Relaxed structures: MgZnO2

In MgZnO2, one Mg atom in 6 (site 2 of 3) was replaced by Cd, In or La. All runs used one cell of 24 atoms, in which the atoms and the lattice relaxed.

MgZnO2 (Cm), relaxed in PBEsol (VASP):
{"group": "Cm", "cell": {"a": 16.868, "b": 3.268, "c": 5.165, "beta": 90.0}, "sites": [["Mg", "2a", 0.0562, 0.5, 0.5026], ["Mg", "2a", 0.1113, 0, 0.9997], ["Mg", "2a", 0.4433, 0, 0.9975], ["O", "2a", 0.0555, 0.5, 0.8864], ["O", "2a", 0.1101, 0, 0.3836], ["O", "2a", 0.2223, 0, 0.8811], ["O", "2a", 0.2774, 0.5, 0.3793], ["O", "2a", 0.3897, 0.5, 0.8822], ["O", "2a", 0.445, 0, 0.3818], ["Zn", "2a", 0.222, 0, 0.4962], ["Zn", "2a", 0.2783, 0.5, 0.9933], ["Zn", "2a", 0.3887, 0.5, 0.4982]]}

Cd substituting for Mg (site 2 of 3) in MgZnO2 (Cm), 1 in 6, relaxed in PBEsol (VASP):
24
Lattice="-0.0071 3.288 5.2205 0.007 3.2885 -5.2208 -8.5179 -1.6439 0.0115" pbc="T T T"
O -4.705 1.654 -3.251
O -1.971 3.391 -3.255
Cd -0.9 1.642 -2.585
Zn -6.572 1.652 -2.603
Zn -3.817 3.3 -2.613
O -3.801 0 -0.633
O -6.63 1.625 -0.623
O -3.804 3.288 -0.624
O -0.954 4.931 -0.602
O -0.92 1.645 -0.402
Mg -7.54 3.288 -0.076
Mg -1.924 -0.007 0.001
Zn -4.743 1.642 -0.026
Mg -1.924 3.296 0.005
Zn -4.744 4.934 -0.026
Mg -7.519 0.003 0.064
O -7.389 3.294 1.895
O -4.749 1.631 1.965
O -1.988 3.183 1.97
O -7.575 -0.002 2.059
Zn -6.599 1.641 2.623
Mg -0.97 1.644 2.612
Zn -3.845 3.274 2.598
O -6.638 1.666 4.604

In substituting for Mg (site 2 of 3) in MgZnO2 (Cm), 1 in 6, relaxed in PBEsol (VASP):
24
Lattice="-0.0013 3.3037 5.257 0.0003 3.3027 -5.2564 -8.4982 -1.6503 0.0012" pbc="T T T"
O -4.696 1.658 -3.284
O -1.924 3.373 -3.268
In -0.912 1.649 -2.616
Zn -6.559 1.672 -2.622
Zn -3.835 3.312 -2.625
O -3.791 0.001 -0.641
O -6.622 1.636 -0.636
O -3.795 3.305 -0.637
O -0.957 4.954 -0.59
O -0.931 1.653 -0.489
Mg -7.512 3.304 -0.083
Mg -1.93 -0.013 -0.004
Zn -4.73 1.652 -0.029
Mg -1.932 3.316 -0.001
Zn -4.734 4.957 -0.028
Mg -7.486 0.003 0.056
O -7.431 3.308 1.919
O -7.561 0 2.046
O -4.721 1.644 1.97
O -1.935 3.231 1.991
Zn -6.574 1.636 2.638
Zn -3.852 3.293 2.628
Mg -0.946 1.652 2.663
O -6.626 1.673 4.624

La substituting for Mg (site 2 of 3) in MgZnO2 (Cm), 1 in 6, relaxed in PBEsol (VASP):
24
Lattice="-0.0301 3.3432 5.2991 0.0183 3.3523 -5.3048 -8.5486 -1.6588 0.0401" pbc="T T T"
O -4.657 1.699 -3.334
O -1.973 3.487 -3.277
La -0.786 1.694 -2.653
Zn -6.5 1.695 -2.645
Zn -3.881 3.382 -2.63
O -3.828 0.015 -0.669
O -6.717 1.605 -0.66
O -3.862 3.349 -0.637
O -0.999 5.026 -0.492
O -0.947 1.682 -0.376
Mg -7.51 3.355 -0.171
Zn -4.797 1.662 -0.051
Mg -1.998 0.024 0.045
Zn -4.786 5.047 -0.045
Mg -2.012 3.334 0.05
Mg -7.535 0.009 0.213
O -7.292 3.357 1.822
O -4.745 1.656 1.957
O -1.996 3.232 2.031
O -7.651 -0.003 2.215
Zn -3.928 3.326 2.637
Zn -6.565 1.672 2.67
Mg -1.029 1.683 2.747
O -6.73 1.754 4.658
